Relaxed structures: HHgOF

In HHgOF, one Hg atom in 8 was replaced by Zn, Cd or Sb. All runs used one cell of 32 atoms, in which the atoms and the lattice relaxed.

HHgOF (P212121), relaxed in r2SCAN+D3(BJ):
{"group": "P2_12_12_1", "cell": {"a": 4.927, "b": 5.904, "c": 6.904}, "sites": [["F", "4a", 0.0943, 0.1089, 0.3909], ["H", "4a", 0.1414, 0.0116, 0.894], ["Hg", "4a", 0.2456, 0.4933, 0.8594], ["O", "4a", 0.034, 0.6007, 0.6095]]}

HHgOF (P212121), relaxed in rVV10:
{"group": "P2_12_12_1", "cell": {"a": 4.94, "b": 6.002, "c": 7.034}, "sites": [["F", "4a", 0.0861, 0.1168, 0.3864], ["H", "4a", 0.1483, 0.0115, 0.8908], ["Hg", "4a", 0.2435, 0.49, 0.8633], ["O", "4a", 0.0238, 0.6054, 0.6134]]}

HHgOF (P212121), relaxed in r2SCAN+rVV10:
{"group": "P2_12_12_1", "cell": {"a": 4.915, "b": 5.856, "c": 6.895}, "sites": [["F", "4a", 0.0931, 0.1101, 0.3937], ["H", "4a", 0.1427, 0.0122, 0.8972], ["Hg", "4a", 0.245, 0.4913, 0.8564], ["O", "4a", 0.0325, 0.603, 0.6069]]}

HHgOF (P212121), relaxed in HSE06+D3(BJ):
{"group": "P2_12_12_1", "cell": {"a": 4.931, "b": 5.997, "c": 6.89}, "sites": [["F", "4a", 0.0981, 0.6066, 0.3864], ["H", "4a", 0.1391, 0.5086, 0.8889], ["Hg", "4a", 0.2467, 0.9979, 0.8642], ["O", "4a", 0.0387, 0.0918, 0.6134]]}

Zn substituting for Hg in HHgOF (P212121), 1 in 8, relaxed in r2SCAN+D3(BJ):
32
Lattice="-4.8759 5.8227 0.0547 -4.8633 -5.8128 0.1517 4.7223 -0.0616 6.7227" pbc="T T T"
F -2.899 -2.215 0.823
F -2.885 3.825 0.827
O -4.939 -3.663 0.929
H -4.1 -3.101 0.9
O -4.96 2.326 0.904
H -4.164 2.934 0.862
Hg -3.744 0.073 1.003
Zn -8.554 -0.1 1.091
F -7.136 0.648 2.362
Hg -1.243 -2.83 2.529
O 0.116 -0.594 2.516
Hg -1.173 2.86 2.456
H -0.743 -0.095 2.573
H -5.748 -0.079 2.696
F -2.142 0.606 2.7
O -4.894 -0.588 2.761
H -3.181 2.958 4.134
Hg 1.158 -0.107 4.247
F 0.386 2.259 4.229
O -2.302 3.455 4.158
H -3.196 -2.861 4.276
O -2.334 -2.335 4.282
F -4.494 2.303 4.254
Hg -3.829 -0.077 4.488
Hg -1.37 2.757 5.909
Hg -1.293 -3.026 5.974
F -0.561 -0.654 6.036
O 2.189 0.509 5.965
H 3.026 -0.022 6.094
H -1.964 0.019 6.177
O -2.83 0.511 6.207
F -0.483 5.111 6.408

Zn substituting for Hg in HHgOF (P212121), 1 in 8, relaxed in rVV10:
32
Lattice="-4.8996 5.9259 0.0424 -4.8826 -5.9123 0.138 4.7639 -0.0625 6.8573" pbc="T T T"
F -2.869 3.917 0.846
O -4.928 -3.753 0.942
H -4.1 -3.16 0.911
F -2.89 -2.228 0.856
O -4.938 2.356 0.909
H -4.145 2.987 0.863
Hg -3.761 0.086 0.995
Zn -8.593 -0.06 1.074
F -7.159 0.697 2.401
O 0.098 -0.611 2.534
Hg -1.18 2.94 2.513
Hg -1.233 -2.861 2.583
H -0.756 -0.079 2.6
H -5.779 -0.079 2.735
F -2.153 0.656 2.724
O -4.933 -0.627 2.791
H -3.227 3.003 4.225
H -3.233 -2.914 4.349
Hg 1.19 -0.113 4.306
F -4.547 2.281 4.329
F 0.357 2.25 4.31
O -2.364 3.544 4.255
O -2.384 -2.35 4.366
Hg -3.806 -0.094 4.547
Hg -1.376 2.8 6.029
Hg -1.303 -3.093 6.091
F -0.516 -0.714 6.122
O 2.256 0.547 6.058
H 3.089 -0.013 6.186
H -1.912 0.013 6.282
O -2.773 0.538 6.309
F -0.444 5.188 6.47

Zn substituting for Hg in HHgOF (P212121), 1 in 8, relaxed in r2SCAN+rVV10:
32
Lattice="-4.85 5.7677 0.0536 -4.8592 -5.7761 0.1488 4.7102 -0.0512 6.7163" pbc="T T T"
F -2.892 -2.196 0.808
H -4.136 2.914 0.844
F -2.854 3.806 0.821
O -4.898 -3.686 0.919
H -4.069 -3.107 0.887
O -4.928 2.3 0.892
Hg -3.744 0.078 1.012
Zn -8.544 -0.08 1.092
F -7.121 0.657 2.367
Hg -1.153 2.833 2.435
Hg -1.242 -2.79 2.518
O 0.111 -0.59 2.52
H -0.748 -0.09 2.587
H -5.748 -0.09 2.702
F -2.145 0.6 2.711
O -4.897 -0.607 2.765
H -3.168 2.928 4.107
O -2.293 3.431 4.135
F 0.387 2.244 4.217
F -4.481 2.271 4.238
H -3.19 -2.839 4.268
O -2.332 -2.307 4.279
Hg 1.162 -0.109 4.252
Hg -3.824 -0.098 4.491
Hg -1.366 2.719 5.888
Hg -1.285 -3.023 5.965
F -0.552 -0.664 6.034
O 2.191 0.522 5.969
H 3.023 -0.019 6.101
H -1.955 0.01 6.177
O -2.814 0.516 6.2
F -0.47 5.056 6.403

Zn substituting for Hg in HHgOF (P212121), 1 in 8, relaxed in HSE06+D3(BJ):
32
Lattice="-4.9191 5.9696 0.0491 -4.8368 -5.9013 0.1518 4.7343 -0.0944 6.7144" pbc="T T T"
F -2.903 -2.261 0.848
F -2.959 3.873 0.828
O -5.022 -3.553 0.938
H -4.15 -3.051 0.916
O -5.022 2.419 0.909
H -4.21 2.999 0.88
Hg -3.714 0.058 0.98
Zn -8.524 -0.141 1.075
F -7.101 0.623 2.347
Hg -1.232 -2.933 2.533
O 0.137 -0.591 2.513
H -0.72 -0.093 2.547
Hg -1.226 2.938 2.496
O -4.838 -0.512 2.732
H -5.708 -0.036 2.657
F -2.097 0.634 2.668
O -2.318 -2.434 4.25
Hg 1.156 -0.1 4.23
F 0.374 2.288 4.228
H -3.209 3.028 4.175
O -2.319 3.503 4.192
H -3.195 -2.933 4.257
F -4.505 2.374 4.267
Hg -3.801 -0.016 4.455
Hg -1.379 2.85 5.926
Hg -1.304 -3.027 5.959
F -0.566 -0.648 6.012
O 2.179 0.457 5.95
H -1.943 0.031 6.142
H 3.036 -0.037 6.068
O -2.824 0.488 6.183
F -0.518 5.254 6.382

Cd substituting for Hg in HHgOF (P212121), 1 in 8, relaxed in r2SCAN+D3(BJ):
32
Lattice="-4.872 5.8247 0.0303 -4.9231 -5.8663 0.1338 4.7803 -0.0391 6.8338" pbc="T T T"
F -2.908 -2.274 0.847
H -4.164 2.895 0.824
F -2.86 3.748 0.804
O -4.991 -3.657 0.916
H -4.165 -3.072 0.877
O -4.983 2.319 0.86
Hg -3.763 0.032 1.011
Cd -8.643 0.008 1.076
Hg -1.182 2.919 2.486
Hg -1.222 -2.873 2.563
F -7.079 0.624 2.565
O 0.036 -0.653 2.71
F -2.14 0.671 2.668
O -4.866 -0.637 2.774
H -5.719 -0.113 2.757
H -0.803 -0.118 2.751
F 0.387 2.257 4.226
H -3.169 2.959 4.195
O -2.306 3.478 4.217
H -3.216 -2.927 4.288
O -2.354 -2.407 4.317
F -4.498 2.273 4.307
Hg 1.135 -0.119 4.389
Hg -3.75 -0.095 4.465
Hg -1.328 -3.091 6.033
Hg -1.326 2.784 5.961
H -1.852 -0.002 6.143
O 2.183 0.533 6.085
O -2.677 0.557 6.116
F -0.518 -0.78 6.186
H 3.032 0.004 6.158
F -0.477 5.158 6.289

Cd substituting for Hg in HHgOF (P212121), 1 in 8, relaxed in rVV10:
32
Lattice="-4.9007 5.9364 0.016 -4.9351 -5.9649 0.1348 4.8118 -0.0546 6.9649" pbc="T T T"
H -4.155 2.942 0.84
F -2.851 3.836 0.83
O -4.977 -3.728 0.939
H -4.159 -3.119 0.899
F -2.889 -2.271 0.881
O -4.968 2.339 0.879
Hg -3.775 0.054 1.003
Cd -8.679 0.03 1.067
Hg -1.189 2.992 2.547
Hg -1.219 -2.912 2.628
F -7.114 0.677 2.603
O 0.015 -0.675 2.729
F -2.157 0.714 2.697
O -4.912 -0.671 2.804
H -5.755 -0.11 2.794
H -0.82 -0.112 2.777
F 0.354 2.247 4.317
H -3.221 3.003 4.286
O -2.37 3.559 4.314
H -3.258 -2.975 4.376
O -2.409 -2.416 4.41
Hg 1.17 -0.13 4.442
F -4.557 2.257 4.39
Hg -3.745 -0.114 4.529
Hg -1.342 2.813 6.084
Hg -1.342 -3.153 6.158
H -1.813 -0.009 6.246
H 3.095 -0.006 6.244
O -2.64 0.571 6.224
O 2.256 0.56 6.171
F -0.477 -0.825 6.265
F -0.444 5.203 6.355

Cd substituting for Hg in HHgOF (P212121), 1 in 8, relaxed in r2SCAN+rVV10:
32
Lattice="-4.8574 5.7935 0.0236 -4.9099 -5.8365 0.1317 4.7728 -0.041 6.8286" pbc="T T T"
F -2.895 -2.254 0.829
O -4.961 2.295 0.84
H -4.144 2.876 0.801
F -2.845 3.732 0.786
O -4.969 -3.647 0.899
H -4.146 -3.057 0.857
Hg -3.754 0.042 1.022
Cd -8.621 0.015 1.078
Hg -1.215 -2.852 2.546
Hg -1.174 2.911 2.466
F -7.06 0.626 2.571
O 0.035 -0.655 2.717
F -2.136 0.672 2.679
O -4.857 -0.646 2.78
H -5.707 -0.116 2.766
H -0.803 -0.117 2.761
F 0.384 2.237 4.209
H -3.163 2.944 4.17
O -2.304 3.469 4.194
H -3.211 -2.91 4.266
O -2.352 -2.384 4.298
F -4.488 2.249 4.286
Hg 1.141 -0.124 4.397
Hg -3.734 -0.108 4.471
Hg -1.323 2.757 5.936
Hg -1.325 -3.087 6.011
H -1.833 -0.006 6.148
O 2.191 0.539 6.09
O -2.655 0.559 6.118
F -0.505 -0.789 6.189
H 3.036 0.001 6.165
F -0.466 5.114 6.286

Cd substituting for Hg in HHgOF (P212121), 1 in 8, relaxed in HSE06+D3(BJ):
32
Lattice="-4.8771 5.8927 0.0352 -4.9157 -5.9241 0.1298 4.7783 -0.0397 6.8179" pbc="T T T"
H -4.18 2.943 0.849
F -2.887 3.774 0.827
O -5.021 -3.643 0.928
H -4.179 -3.087 0.898
F -2.925 -2.315 0.868
O -5.01 2.388 0.879
Hg -3.755 0.015 0.987
Cd -8.63 -0.007 1.058
F -7.058 0.617 2.537
Hg -1.19 2.935 2.509
Hg -1.22 -2.914 2.574
F -2.114 0.667 2.635
O -4.839 -0.592 2.743
O 0.051 -0.638 2.695
H -5.703 -0.094 2.719
H -0.791 -0.113 2.723
F 0.4 2.288 4.234
H -3.162 2.987 4.215
O -2.287 3.478 4.232
H -3.204 -2.971 4.294
O -2.332 -2.475 4.316
F -4.483 2.321 4.313
Hg -3.745 -0.061 4.427
Hg 1.131 -0.11 4.362
Hg -1.322 -3.091 6.036
Hg -1.324 2.839 5.975
H -1.861 0.005 6.107
H 3.022 0.002 6.13
O -2.694 0.544 6.083
O 2.157 0.498 6.061
F -0.541 -0.762 6.151
F -0.498 5.25 6.267

Sb substituting for Hg in HHgOF (P212121), 1 in 8, relaxed in r2SCAN+D3(BJ):
32
Lattice="-4.9664 6.0014 -0.1395 -4.8238 -5.8864 0.1526 4.8871 -0.2275 7.0432" pbc="T T T"
O -4.942 2.384 0.693
H -4.219 3.046 0.663
O -5.302 -3.249 0.793
H -4.393 -2.83 0.783
F -2.892 -2.372 0.815
F -7.874 -1.494 0.907
Hg -3.618 0.023 1.006
Sb -8.628 0.341 1.067
F -6.937 0.509 2.386
Hg -1.333 2.991 2.534
Hg -1.128 -2.976 2.553
O 0.189 -0.783 2.785
O -4.682 -0.701 2.788
H -5.512 -0.169 2.761
F -1.947 0.569 2.776
H -0.656 -0.241 2.873
F 0.363 2.056 4.149
H -3.205 -3.041 4.208
O -2.358 -2.485 4.243
F -4.566 2.162 4.255
H -3.249 2.911 4.297
O -2.387 3.44 4.328
Hg 1.311 -0.267 4.547
Hg -3.569 -0.146 4.498
Hg -1.36 -3.076 6.009
Hg -1.277 2.669 6.009
F -0.352 -0.803 6.241
H -1.665 -0.126 6.271
O -2.537 0.389 6.265
O 2.386 0.427 6.262
H 3.226 -0.076 6.354
F -0.305 5.119 6.641

Sb substituting for Hg in HHgOF (P212121), 1 in 8, relaxed in rVV10:
32
Lattice="-4.9933 6.0379 -0.0682 -4.9046 -5.9667 0.1096 4.9206 -0.1364 7.1648" pbc="T T T"
H -4.377 -2.911 0.841
O -4.974 2.379 0.805
H -4.236 3.042 0.765
F -3.023 4.353 0.835
O -5.251 -3.428 0.87
F -2.892 -2.37 0.864
Hg -3.705 0.054 0.99
Sb -8.715 0.282 1.041
F -7.072 0.582 2.527
Hg -1.16 -2.963 2.641
Hg -1.296 3.061 2.656
O -4.814 -0.704 2.807
O 0.109 -0.727 2.757
H -0.737 -0.166 2.84
H -5.641 -0.139 2.801
F -2.038 0.666 2.767
F 0.341 2.111 4.344
H -3.263 -3.037 4.351
O -2.424 -2.459 4.385
F -4.617 2.201 4.409
H -3.289 3 4.425
Hg -3.624 -0.133 4.534
O -2.443 3.571 4.459
Hg 1.282 -0.226 4.59
Hg -1.365 -3.13 6.172
Hg -1.311 2.758 6.191
F -0.349 -0.842 6.332
H -1.667 -0.085 6.317
O -2.524 0.468 6.31
O 2.407 0.529 6.343
H 3.238 -0.015 6.439
F -0.295 5.238 6.714

Sb substituting for Hg in HHgOF (P212121), 1 in 8, relaxed in r2SCAN+rVV10:
32
Lattice="-4.9441 5.9524 -0.2098 -4.8122 -5.848 0.1747 4.9041 -0.2761 7.0368" pbc="T T T"
H -4.181 3.014 0.546
O -4.905 2.352 0.567
O -5.251 -3.269 0.695
H -4.353 -2.821 0.692
F -2.873 -2.33 0.776
F -7.83 -1.49 0.89
Hg -3.625 0.04 1.043
Sb -8.604 0.337 1.092
F -6.894 0.492 2.395
Hg -1.299 2.927 2.417
Hg -1.111 -2.962 2.498
O 0.203 -0.827 2.839
O -4.671 -0.748 2.808
H -5.5 -0.21 2.791
F -1.93 0.531 2.804
H -0.639 -0.28 2.937
F 0.395 1.981 4.045
H -3.186 -3.056 4.149
F -4.526 2.098 4.115
O -2.345 -2.486 4.194
H -3.212 2.842 4.177
O -2.352 3.377 4.216
Hg -3.554 -0.19 4.518
Hg 1.347 -0.314 4.593
Hg -1.336 -3.099 5.939
Hg -1.238 2.603 5.891
F -0.337 -0.84 6.265
H -1.646 -0.159 6.288
O -2.516 0.363 6.278
O 2.412 0.401 6.304
H 3.254 -0.1 6.409
F -0.275 5.029 6.643

Sb substituting for Hg in HHgOF (P212121), 1 in 8, relaxed in HSE06+D3(BJ):
32
Lattice="-4.978 6.0706 -0.0672 -4.8309 -5.9488 0.1618 4.8382 -0.196 7.0019" pbc="T T T"
O -5.011 2.472 0.814
H -4.276 3.114 0.776
F -3.103 4.437 0.791
O -5.303 -3.259 0.898
H -4.383 -2.865 0.887
F -2.914 -2.399 0.872
Hg -3.629 0.019 0.987
Sb -8.649 0.33 1.069
F -6.978 0.522 2.388
Hg -1.151 -2.996 2.612
Hg -1.337 3.024 2.615
O 0.168 -0.739 2.743
H -5.544 -0.139 2.74
O -4.703 -0.646 2.778
H -0.682 -0.207 2.812
F -1.965 0.586 2.755
F 0.345 2.145 4.228
H -3.213 -3.063 4.278
O -2.351 -2.537 4.301
F -4.589 2.228 4.364
H -3.276 2.961 4.362
O -2.405 3.468 4.387
Hg 1.244 -0.23 4.493
Hg -3.608 -0.11 4.474
Hg -1.367 -3.088 6.067
Hg -1.351 2.743 6.084
F -0.417 -0.774 6.203
H -1.723 -0.112 6.243
O -2.602 0.386 6.241
O 2.314 0.417 6.193
H 3.157 -0.078 6.276
F -0.377 5.22 6.586
